Relaxed structures: NaLiClBr

One point defect at a time was put into NaLiClBr: Li vacancy; Br vacancy. The perfect cell has 28 atoms. Its lattice was held, and the atoms relaxed.

A neutral Li vacancy in NaLiClBr (R3m), 28-atom cell, spin-polarized, relaxed in PBE (GPAW):
{"group": "R3", "cell": {"a": 10.441, "c": 19.538}, "sites": [["Br", "3a", 0, 0, 0.7454], ["Br", "9b", 0.0522, 0.2392, 0.4104], ["Br", "9b", 0.1369, 0.7179, 0.7434], ["Cl", "3a", 0, 0, 0.2566], ["Cl", "9b", 0.0524, 0.2591, 0.9211], ["Cl", "9b", 0.1422, 0.7111, 0.2572], ["Li", "9b", 0.0459, 0.2465, 0.6582], ["Li", "9b", 0.1479, 0.7231, 0.9924], ["Na", "3a", 0, 0, 0.5068], ["Na", "9b", 0.0537, 0.2373, 0.1698], ["Na", "9b", 0.1483, 0.7138, 0.5124]]}

A neutral Br vacancy in NaLiClBr (R3m), 28-atom cell, spin-polarized, relaxed in PBE (GPAW):
{"group": "R3", "cell": {"a": 10.441, "c": 19.538}, "sites": [["Br", "9b", 0.0493, 0.2402, 0.4095], ["Br", "9b", 0.1434, 0.7169, 0.743], ["Cl", "3a", 0, 0, 0.2569], ["Cl", "9b", 0.0492, 0.2412, 0.9245], ["Cl", "9b", 0.1439, 0.711, 0.2583], ["Li", "3a", 0, 0, 0.9988], ["Li", "9b", 0.0482, 0.2458, 0.6592], ["Li", "9b", 0.1412, 0.7139, 0.9976], ["Na", "3a", 0, 0, 0.5052], ["Na", "9b", 0.0506, 0.2392, 0.1724], ["Na", "9b", 0.1544, 0.7122, 0.5012]]}
